Relaxed structures: Sn5S6Se4

One point defect at a time was put into Sn5S6Se4: Se vacancy (site 2 of 2); S interstitial. The perfect cell has 45 atoms. Its lattice was held, and the atoms relaxed.

A neutral Se vacancy (site 2 of 2) in Sn5S6Se4 (P-3m1), 45-atom cell, relaxed in r2SCAN+D3(BJ):
44
Lattice="0 -6.4547 0 -5.5899 -3.2274 0 0 0 -30.2947" pbc="T T T"
Se -3.724 -8.516 -28.71
Se -5.588 -5.288 -28.71
Se -1.86 -5.288 -28.71
Sn -5.587 -9.586 -27.11
Sn -3.724 -6.358 -27.111
Sn -1.86 -3.131 -27.11
S -5.587 -7.428 -25.664
S -1.861 -7.428 -25.664
S -3.724 -4.202 -25.664
S -3.724 -8.394 -22.689
S -1.856 -5.148 -22.678
S -0.002 -1.921 -22.678
Sn -3.724 -6.228 -21.259
Sn -5.583 -9.452 -21.236
Sn -1.865 -2.997 -21.236
S -5.567 -7.298 -19.808
S -1.88 -7.298 -19.808
S -3.724 -4.072 -19.79
Se -1.559 -5.219 -16.8
Se -0.299 -1.991 -16.8
Sn -3.724 -6.733 -15.692
Sn -1.669 -3.37 -14.939
Sn -0.188 -0.142 -14.939
Se -3.724 -4.602 -13.842
Se -5.468 -7.687 -13.459
Se -1.98 -1.232 -13.459
S -5.581 -5.558 -10.49
S -1.867 -5.558 -10.49
S -3.724 -2.339 -10.487
Sn -3.724 -6.629 -9.047
Sn -5.587 -3.406 -9.05
Sn -1.86 -3.406 -9.05
S -5.588 -7.705 -7.612
S -3.724 -4.473 -7.607
S -1.86 -1.25 -7.612
S -5.587 -5.442 -4.633
S -1.86 -5.442 -4.633
S -3.724 -2.214 -4.633
Sn -3.724 -6.512 -3.188
Sn -5.587 -3.284 -3.188
Sn -1.86 -3.284 -3.188
Se -5.587 -7.583 -1.587
Se -3.724 -4.355 -1.588
Se -1.86 -1.128 -1.587

A neutral Se vacancy (site 2 of 2) in Sn5S6Se4 (P-3m1), 45-atom cell, relaxed in rVV10:
44
Lattice="0 -6.6126 0 -5.7267 -3.3063 0 0 0 -29.6148" pbc="T T T"
Se -3.815 -8.75 -28.115
Se -5.726 -5.441 -28.117
Se -1.904 -5.441 -28.117
Sn -5.724 -9.843 -26.476
Sn -3.815 -6.536 -26.48
Sn -1.906 -3.231 -26.476
S -5.723 -7.627 -25.003
S -1.907 -7.627 -25.003
S -3.815 -4.326 -25.004
S -3.815 -8.632 -22.246
S -1.895 -5.291 -22.226
S -0.008 -1.985 -22.226
Sn -5.715 -9.701 -20.756
Sn -3.815 -6.401 -20.795
Sn -1.915 -3.089 -20.756
S -5.686 -7.489 -19.305
S -1.944 -7.489 -19.305
S -3.815 -4.186 -19.277
Se -1.585 -5.319 -16.497
Se -0.318 -2.012 -16.497
Sn -3.815 -6.845 -15.412
Sn -1.719 -3.441 -14.573
Sn -0.184 -0.134 -14.573
Se -3.815 -4.721 -13.454
Se -5.574 -7.842 -13.094
Se -2.056 -1.229 -13.094
S -5.715 -5.679 -10.322
S -1.915 -5.679 -10.322
S -3.815 -2.385 -10.315
Sn -3.815 -6.77 -8.847
Sn -5.724 -3.472 -8.85
Sn -1.906 -3.472 -8.85
S -5.725 -7.873 -7.388
S -3.815 -4.561 -7.379
S -1.905 -1.261 -7.388
S -5.724 -5.576 -4.613
S -1.906 -5.576 -4.613
S -3.815 -2.269 -4.614
Sn -3.815 -6.67 -3.141
Sn -5.724 -3.363 -3.141
Sn -1.906 -3.363 -3.141
Se -5.724 -7.765 -1.501
Se -3.815 -4.458 -1.502
Se -1.906 -1.152 -1.501

A neutral S interstitial in Sn5S6Se4 (P-3m1), 45-atom cell, relaxed in r2SCAN+D3(BJ):
46
Lattice="0 -6.4547 0 -5.5899 -3.2274 0 0 0 -30.2947" pbc="T T T"
Se -1.742 -5.459 -28.589
Se -5.461 -5.446 -28.589
Se -3.606 -2.222 -28.585
Sn -3.612 -6.521 -26.986
Sn -5.477 -3.296 -26.986
Sn -1.75 -3.295 -26.995
S -5.49 -7.589 -25.549
S -3.619 -4.363 -25.547
S -1.759 -1.141 -25.547
S -3.757 -8.588 -22.672
S -1.893 -5.361 -22.672
S -0.03 -2.133 -22.672
Sn -3.765 -6.432 -21.237
Sn -0.039 -6.431 -21.237
Sn -1.902 -3.204 -21.237
S -1.91 -7.503 -19.801
S -3.773 -4.275 -19.801
S -0.047 -4.275 -19.801
Se -3.924 -8.491 -16.835
Se -2.061 -5.263 -16.835
Se -0.198 -2.037 -16.835
Sn -3.934 -6.334 -15.234
Sn -0.208 -6.334 -15.234
Sn -2.071 -3.106 -15.233
Se -2.081 -7.403 -13.633
Se -3.945 -4.177 -13.633
Se -0.218 -4.176 -13.633
S -4.092 -8.396 -10.672
S -2.233 -5.155 -10.669
S -0.38 -1.944 -10.669
Sn -4.107 -6.238 -9.24
Sn -0.379 -6.234 -9.24
Sn -2.243 -3.009 -9.218
S -2.253 -7.292 -7.801
S -4.129 -4.085 -7.801
S -0.373 -4.088 -7.788
S -2.358 -2.941 -5.224
S -3.995 -8.452 -4.61
S -1.442 -5.845 -4.389
S -4.975 -5.511 -4.389
Sn -1.309 -3.547 -3.074
Sn -3.307 -6.612 -2.9
Sn -5.245 -3.512 -2.9
Se -3.258 -4.418 -1.409
Se -1.53 -1.425 -1.409
Se -5.234 -7.737 -1.328

A neutral S interstitial in Sn5S6Se4 (P-3m1), 45-atom cell, relaxed in rVV10:
46
Lattice="0 -6.6126 0 -5.7267 -3.3063 0 0 0 -29.6148" pbc="T T T"
Se -5.579 -5.579 -27.981
Se -1.775 -5.602 -27.981
Se -3.685 -2.28 -27.975
Sn -1.784 -3.378 -26.353
Sn -3.692 -6.681 -26.339
Sn -5.604 -3.379 -26.339
S -5.626 -7.772 -24.879
S -3.704 -4.466 -24.875
S -1.801 -1.17 -24.875
S -3.841 -8.803 -22.226
S -1.93 -5.499 -22.225
S -0.021 -2.191 -22.225
Sn -3.854 -6.592 -20.766
Sn -0.036 -6.591 -20.766
Sn -1.945 -3.285 -20.768
S -1.959 -7.687 -19.304
S -3.867 -4.378 -19.304
S -0.051 -4.379 -19.303
Se -4.018 -8.701 -16.543
Se -2.11 -5.393 -16.543
Se -0.202 -2.088 -16.543
Sn -4.037 -6.486 -14.906
Sn -0.219 -6.486 -14.906
Sn -2.128 -3.18 -14.903
Se -2.145 -7.576 -13.268
Se -4.055 -4.273 -13.268
Se -0.235 -4.272 -13.269
S -4.193 -8.599 -10.526
S -2.286 -5.279 -10.522
S -0.388 -1.991 -10.522
Sn -4.212 -6.387 -9.062
Sn -0.391 -6.382 -9.062
Sn -2.301 -3.078 -9.049
S -2.316 -7.462 -7.601
S -4.238 -4.18 -7.601
S -0.387 -4.183 -7.584
S -2.412 -3.012 -5.149
S -4.085 -8.666 -4.57
S -1.47 -5.979 -4.338
S -5.103 -5.662 -4.338
Sn -1.341 -3.638 -2.956
Sn -3.386 -6.766 -2.826
Sn -5.381 -3.61 -2.827
Se -3.353 -4.528 -1.287
Se -1.576 -1.45 -1.287
Se -5.357 -7.932 -1.197
